Relaxed structures: Zr2Ti2GeSi

Biaxial strain was applied to Zr2Ti2GeSi in the (001) plane. Positive strain is tensile. The atoms and the rest of the lattice relaxed, so that the only stress is the imposed one.

Zr2Ti2GeSi (P4mm), relaxed in rVV10 (VASP):
{"group": "P4mm", "cell": {"a": 3.831, "c": 7.441}, "sites": [["Ge", "1a", 0, 0, 0.3861], ["Si", "1b", 0.5, 0.5, 0.904], ["Ti", "2c", 0, 0.5, 0.6502], ["Zr", "1a", 0, 0, 0.9989], ["Zr", "1b", 0.5, 0.5, 0.2837]]}

Zr2Ti2GeSi (P4mm), relaxed in LAK (VASP):
{"group": "P4mm", "cell": {"a": 3.859, "c": 7.427}, "sites": [["Ge", "1a", 0, 0, 0.3877], ["Si", "1b", 0.5, 0.5, 0.902], ["Ti", "2c", 0, 0.5, 0.6497], ["Zr", "1a", 0, 0, 0.9985], ["Zr", "1b", 0.5, 0.5, 0.2855]]}

Zr2Ti2GeSi (P4mm), relaxed in OFR2 (VASP):
{"group": "P4mm", "cell": {"a": 3.793, "c": 7.339}, "sites": [["Ge", "1a", 0, 0, 0.3864], ["Si", "1b", 0.5, 0.5, 0.9038], ["Ti", "2c", 0, 0.5, 0.6491], ["Zr", "1a", 0, 0, 0.9994], ["Zr", "1b", 0.5, 0.5, 0.2854]]}

Zr2Ti2GeSi (P4mm), relaxed in HISS (our DFT code):
{"group": "P4mm", "cell": {"a": 3.819, "c": 7.276}, "sites": [["Ge", "1a", 0, 0, 0.3874], ["Si", "1b", 0.5, 0.5, 0.9021], ["Ti", "2c", 0, 0.5, 0.6497], ["Zr", "1a", 0, 0, 0.9959], ["Zr", "1b", 0.5, 0.5, 0.2884]]}

Zr2Ti2GeSi (P4mm), relaxed in HSE06 (our DFT code):
{"group": "P4mm", "cell": {"a": 3.806, "c": 7.347}, "sites": [["Ge", "1a", 0, 0, 0.3873], ["Si", "1b", 0.5, 0.5, 0.9028], ["Ti", "2c", 0, 0.5, 0.6493], ["Zr", "1a", 0, 0, 0.9988], ["Zr", "1b", 0.5, 0.5, 0.2858]]}

Zr2Ti2GeSi (P4mm), relaxed in AM05 (SIESTA):
{"group": "P4mm", "cell": {"a": 3.773, "c": 7.35}, "sites": [["Ge", "1a", 0, 0, 0.3856], ["Si", "1b", 0.5, 0.5, 0.905], ["Ti", "2c", 0, 0.5, 0.6491], ["Zr", "1a", 0, 0, 0], ["Zr", "1b", 0.5, 0.5, 0.2844]]}

Zr2Ti2GeSi (P4mm), -1% biaxial strain in the (001) plane, relaxed in r2SCAN (our DFT code):
{"group": "P4mm", "cell": {"a": 3.774, "c": 7.419}, "sites": [["Ge", "1a", 0, 0, 0.3871], ["Si", "1b", 0.5, 0.5, 0.9032], ["Ti", "2c", 0, 0.5, 0.6492], ["Zr", "1a", 0, 0, 0.0007], ["Zr", "1b", 0.5, 0.5, 0.2837]]}

Zr2Ti2GeSi (P4mm), -1% biaxial strain in the (001) plane, relaxed in PBEsol (our DFT code):
{"group": "P4mm", "cell": {"a": 3.732, "c": 7.383}, "sites": [["Ge", "1a", 0, 0, 0.3865], ["Si", "1b", 0.5, 0.5, 0.9041], ["Ti", "2c", 0, 0.5, 0.6489], ["Zr", "1a", 0, 0, 0.0023], ["Zr", "1b", 0.5, 0.5, 0.2825]]}

Zr2Ti2GeSi (P4mm), -1% biaxial strain in the (001) plane, relaxed in rVV10 (VASP):
{"group": "P4mm", "cell": {"a": 3.793, "c": 7.484}, "sites": [["Ge", "1a", 0, 0, 0.3865], ["Si", "1b", 0.5, 0.5, 0.9039], ["Ti", "2c", 0, 0.5, 0.6502], ["Zr", "1a", 0, 0, 0.0006], ["Zr", "1b", 0.5, 0.5, 0.2817]]}

Zr2Ti2GeSi (P4mm), -1% biaxial strain in the (001) plane, relaxed in LAK (VASP):
{"group": "P4mm", "cell": {"a": 3.82, "c": 7.466}, "sites": [["Ge", "1a", 0, 0, 0.3879], ["Si", "1b", 0.5, 0.5, 0.902], ["Ti", "2c", 0, 0.5, 0.6496], ["Zr", "1a", 0, 0, 0.9999], ["Zr", "1b", 0.5, 0.5, 0.2842]]}

Zr2Ti2GeSi (P4mm), -1% biaxial strain in the (001) plane, relaxed in OFR2 (VASP):
{"group": "P4mm", "cell": {"a": 3.755, "c": 7.381}, "sites": [["Ge", "1a", 0, 0, 0.3866], ["Si", "1b", 0.5, 0.5, 0.9038], ["Ti", "2c", 0, 0.5, 0.6491], ["Zr", "1a", 0, 0, 0.001], ["Zr", "1b", 0.5, 0.5, 0.2836]]}

Zr2Ti2GeSi (P4mm), -1% biaxial strain in the (001) plane, relaxed in HISS (our DFT code):
{"group": "P4mm", "cell": {"a": 3.779, "c": 7.337}, "sites": [["Ge", "1a", 0, 0, 0.3879], ["Si", "1b", 0.5, 0.5, 0.9021], ["Ti", "2c", 0, 0.5, 0.6493], ["Zr", "1a", 0, 0, 0.9986], ["Zr", "1b", 0.5, 0.5, 0.286]]}

Zr2Ti2GeSi (P4mm), -1% biaxial strain in the (001) plane, relaxed in HSE06 (our DFT code):
{"group": "P4mm", "cell": {"a": 3.768, "c": 7.389}, "sites": [["Ge", "1a", 0, 0, 0.3874], ["Si", "1b", 0.5, 0.5, 0.9028], ["Ti", "2c", 0, 0.5, 0.6492], ["Zr", "1a", 0, 0, 0.0004], ["Zr", "1b", 0.5, 0.5, 0.2841]]}

Zr2Ti2GeSi (P4mm), -1% biaxial strain in the (001) plane, relaxed in AM05 (SIESTA):
{"group": "P4mm", "cell": {"a": 3.735, "c": 7.39}, "sites": [["Ge", "1a", 0, 0, 0.3859], ["Si", "1b", 0.5, 0.5, 0.905], ["Ti", "2c", 0, 0.5, 0.649], ["Zr", "1a", 0, 0, 0.0016], ["Zr", "1b", 0.5, 0.5, 0.2827]]}

Zr2Ti2GeSi (P4mm), +1% biaxial strain in the (001) plane, relaxed in r2SCAN (our DFT code):
{"group": "P4mm", "cell": {"a": 3.851, "c": 7.338}, "sites": [["Ge", "1a", 0, 0, 0.3868], ["Si", "1b", 0.5, 0.5, 0.9032], ["Ti", "2c", 0, 0.5, 0.6493], ["Zr", "1a", 0, 0, 0.9977], ["Zr", "1b", 0.5, 0.5, 0.2869]]}

Zr2Ti2GeSi (P4mm), +1% biaxial strain in the (001) plane, relaxed in PBEsol (our DFT code):
{"group": "P4mm", "cell": {"a": 3.807, "c": 7.302}, "sites": [["Ge", "1a", 0, 0, 0.3861], ["Si", "1b", 0.5, 0.5, 0.9041], ["Ti", "2c", 0, 0.5, 0.649], ["Zr", "1a", 0, 0, 0.9991], ["Zr", "1b", 0.5, 0.5, 0.286]]}

Zr2Ti2GeSi (P4mm), +1% biaxial strain in the (001) plane, relaxed in rVV10 (VASP):
{"group": "P4mm", "cell": {"a": 3.87, "c": 7.398}, "sites": [["Ge", "1a", 0, 0, 0.3859], ["Si", "1b", 0.5, 0.5, 0.904], ["Ti", "2c", 0, 0.5, 0.6503], ["Zr", "1a", 0, 0, 0.9972], ["Zr", "1b", 0.5, 0.5, 0.2855]]}

Zr2Ti2GeSi (P4mm), +1% biaxial strain in the (001) plane, relaxed in LAK (VASP):
{"group": "P4mm", "cell": {"a": 3.897, "c": 7.386}, "sites": [["Ge", "1a", 0, 0, 0.3874], ["Si", "1b", 0.5, 0.5, 0.9021], ["Ti", "2c", 0, 0.5, 0.6496], ["Zr", "1a", 0, 0, 0.9974], ["Zr", "1b", 0.5, 0.5, 0.2871]]}

Zr2Ti2GeSi (P4mm), +1% biaxial strain in the (001) plane, relaxed in OFR2 (VASP):
{"group": "P4mm", "cell": {"a": 3.831, "c": 7.299}, "sites": [["Ge", "1a", 0, 0, 0.3862], ["Si", "1b", 0.5, 0.5, 0.9038], ["Ti", "2c", 0, 0.5, 0.6492], ["Zr", "1a", 0, 0, 0.9979], ["Zr", "1b", 0.5, 0.5, 0.287]]}

Zr2Ti2GeSi (P4mm), +1% biaxial strain in the (001) plane, relaxed in HISS (our DFT code):
{"group": "P4mm", "cell": {"a": 3.856, "c": 7.234}, "sites": [["Ge", "1a", 0, 0, 0.3874], ["Si", "1b", 0.5, 0.5, 0.9017], ["Ti", "2c", 0, 0.5, 0.6498], ["Zr", "1a", 0, 0, 0.9947], ["Zr", "1b", 0.5, 0.5, 0.2897]]}

Zr2Ti2GeSi (P4mm), +1% biaxial strain in the (001) plane, relaxed in HSE06 (our DFT code):
{"group": "P4mm", "cell": {"a": 3.844, "c": 7.292}, "sites": [["Ge", "1a", 0, 0, 0.3872], ["Si", "1b", 0.5, 0.5, 0.9025], ["Ti", "2c", 0, 0.5, 0.6496], ["Zr", "1a", 0, 0, 0.9965], ["Zr", "1b", 0.5, 0.5, 0.2878]]}

Zr2Ti2GeSi (P4mm), +1% biaxial strain in the (001) plane, relaxed in AM05 (SIESTA):
{"group": "P4mm", "cell": {"a": 3.811, "c": 7.312}, "sites": [["Ge", "1a", 0, 0, 0.3854], ["Si", "1b", 0.5, 0.5, 0.905], ["Ti", "2c", 0, 0.5, 0.6492], ["Zr", "1a", 0, 0, 0.9985], ["Zr", "1b", 0.5, 0.5, 0.2859]]}

Zr2Ti2GeSi (P4mm), +2% biaxial strain in the (001) plane, relaxed in r2SCAN (our DFT code):
{"group": "P4mm", "cell": {"a": 3.889, "c": 7.298}, "sites": [["Ge", "1a", 0, 0, 0.3868], ["Si", "1b", 0.5, 0.5, 0.903], ["Ti", "2c", 0, 0.5, 0.6494], ["Zr", "1a", 0, 0, 0.9962], ["Zr", "1b", 0.5, 0.5, 0.2884]]}

Zr2Ti2GeSi (P4mm), +2% biaxial strain in the (001) plane, relaxed in PBEsol (our DFT code):
{"group": "P4mm", "cell": {"a": 3.845, "c": 7.263}, "sites": [["Ge", "1a", 0, 0, 0.3861], ["Si", "1b", 0.5, 0.5, 0.9039], ["Ti", "2c", 0, 0.5, 0.649], ["Zr", "1a", 0, 0, 0.9976], ["Zr", "1b", 0.5, 0.5, 0.2876]]}

Zr2Ti2GeSi (P4mm), +2% biaxial strain in the (001) plane, relaxed in rVV10 (VASP):
{"group": "P4mm", "cell": {"a": 3.908, "c": 7.357}, "sites": [["Ge", "1a", 0, 0, 0.3857], ["Si", "1b", 0.5, 0.5, 0.9039], ["Ti", "2c", 0, 0.5, 0.6503], ["Zr", "1a", 0, 0, 0.9956], ["Zr", "1b", 0.5, 0.5, 0.2872]]}

Zr2Ti2GeSi (P4mm), +2% biaxial strain in the (001) plane, relaxed in LAK (VASP):
{"group": "P4mm", "cell": {"a": 3.936, "c": 7.346}, "sites": [["Ge", "1a", 0, 0, 0.3873], ["Si", "1b", 0.5, 0.5, 0.902], ["Ti", "2c", 0, 0.5, 0.6498], ["Zr", "1a", 0, 0, 0.996], ["Zr", "1b", 0.5, 0.5, 0.2884]]}

Zr2Ti2GeSi (P4mm), +2% biaxial strain in the (001) plane, relaxed in OFR2 (VASP):
{"group": "P4mm", "cell": {"a": 3.869, "c": 7.258}, "sites": [["Ge", "1a", 0, 0, 0.3862], ["Si", "1b", 0.5, 0.5, 0.9036], ["Ti", "2c", 0, 0.5, 0.6493], ["Zr", "1a", 0, 0, 0.9963], ["Zr", "1b", 0.5, 0.5, 0.2885]]}

Zr2Ti2GeSi (P4mm), +2% biaxial strain in the (001) plane, relaxed in HISS (our DFT code):
{"group": "P4mm", "cell": {"a": 3.894, "c": 7.198}, "sites": [["Ge", "1a", 0, 0, 0.3876], ["Si", "1b", 0.5, 0.5, 0.9014], ["Ti", "2c", 0, 0.5, 0.6498], ["Zr", "1a", 0, 0, 0.9939], ["Zr", "1b", 0.5, 0.5, 0.2907]]}

Zr2Ti2GeSi (P4mm), +2% biaxial strain in the (001) plane, relaxed in HSE06 (our DFT code):
{"group": "P4mm", "cell": {"a": 3.882, "c": 7.242}, "sites": [["Ge", "1a", 0, 0, 0.387], ["Si", "1b", 0.5, 0.5, 0.9023], ["Ti", "2c", 0, 0.5, 0.65], ["Zr", "1a", 0, 0, 0.9944], ["Zr", "1b", 0.5, 0.5, 0.2895]]}

Zr2Ti2GeSi (P4mm), +2% biaxial strain in the (001) plane, relaxed in AM05 (SIESTA):
{"group": "P4mm", "cell": {"a": 3.849, "c": 7.274}, "sites": [["Ge", "1a", 0, 0, 0.3853], ["Si", "1b", 0.5, 0.5, 0.9048], ["Ti", "2c", 0, 0.5, 0.6493], ["Zr", "1a", 0, 0, 0.9971], ["Zr", "1b", 0.5, 0.5, 0.2875]]}

Zr2Ti2GeSi (P4mm), +2% biaxial strain in the (001) plane, other dimensions held, relaxed in r2SCAN (our DFT code):
{"group": "P4mm", "cell": {"a": 3.889, "c": 7.378}, "sites": [["Ge", "1a", 0, 0, 0.387], ["Si", "1b", 0.5, 0.5, 0.9028], ["Ti", "2c", 0, 0.5, 0.6495], ["Zr", "1a", 0, 0, 0.9968], ["Zr", "1b", 0.5, 0.5, 0.2876]]}

Zr2Ti2GeSi (P4mm), +2% biaxial strain in the (001) plane, other dimensions held, relaxed in PBEsol (our DFT code):
{"group": "P4mm", "cell": {"a": 3.845, "c": 7.342}, "sites": [["Ge", "1a", 0, 0, 0.3864], ["Si", "1b", 0.5, 0.5, 0.9037], ["Ti", "2c", 0, 0.5, 0.6491], ["Zr", "1a", 0, 0, 0.9982], ["Zr", "1b", 0.5, 0.5, 0.2867]]}

Zr2Ti2GeSi (P4mm), +2% biaxial strain in the (001) plane, other dimensions held, relaxed in rVV10 (VASP):
{"group": "P4mm", "cell": {"a": 3.908, "c": 7.44}, "sites": [["Ge", "1a", 0, 0, 0.386], ["Si", "1b", 0.5, 0.5, 0.9038], ["Ti", "2c", 0, 0.5, 0.6505], ["Zr", "1a", 0, 0, 0.9962], ["Zr", "1b", 0.5, 0.5, 0.2863]]}

Zr2Ti2GeSi (P4mm), +2% biaxial strain in the (001) plane, other dimensions held, relaxed in LAK (VASP):
{"group": "P4mm", "cell": {"a": 3.936, "c": 7.428}, "sites": [["Ge", "1a", 0, 0, 0.3877], ["Si", "1b", 0.5, 0.5, 0.9015], ["Ti", "2c", 0, 0.5, 0.6502], ["Zr", "1a", 0, 0, 0.9963], ["Zr", "1b", 0.5, 0.5, 0.2874]]}

Zr2Ti2GeSi (P4mm), +2% biaxial strain in the (001) plane, other dimensions held, relaxed in OFR2 (VASP):
{"group": "P4mm", "cell": {"a": 3.869, "c": 7.339}, "sites": [["Ge", "1a", 0, 0, 0.3864], ["Si", "1b", 0.5, 0.5, 0.9034], ["Ti", "2c", 0, 0.5, 0.6493], ["Zr", "1a", 0, 0, 0.997], ["Zr", "1b", 0.5, 0.5, 0.2878]]}

Zr2Ti2GeSi (P4mm), +2% biaxial strain in the (001) plane, other dimensions held, relaxed in HISS (our DFT code):
{"group": "P4mm", "cell": {"a": 3.894, "c": 7.277}, "sites": [["Ge", "1a", 0, 0, 0.3876], ["Si", "1b", 0.5, 0.5, 0.9015], ["Ti", "2c", 0, 0.5, 0.6499], ["Zr", "1a", 0, 0, 0.9939], ["Zr", "1b", 0.5, 0.5, 0.2905]]}

Zr2Ti2GeSi (P4mm), +2% biaxial strain in the (001) plane, other dimensions held, relaxed in HSE06 (our DFT code):
{"group": "P4mm", "cell": {"a": 3.882, "c": 7.347}, "sites": [["Ge", "1a", 0, 0, 0.3873], ["Si", "1b", 0.5, 0.5, 0.9022], ["Ti", "2c", 0, 0.5, 0.65], ["Zr", "1a", 0, 0, 0.9952], ["Zr", "1b", 0.5, 0.5, 0.2886]]}

Zr2Ti2GeSi (P4mm), +2% biaxial strain in the (001) plane, other dimensions held, relaxed in AM05 (SIESTA):
{"group": "P4mm", "cell": {"a": 3.849, "c": 7.351}, "sites": [["Ge", "1a", 0, 0, 0.3855], ["Si", "1b", 0.5, 0.5, 0.9046], ["Ti", "2c", 0, 0.5, 0.6493], ["Zr", "1a", 0, 0, 0.9976], ["Zr", "1b", 0.5, 0.5, 0.2868]]}
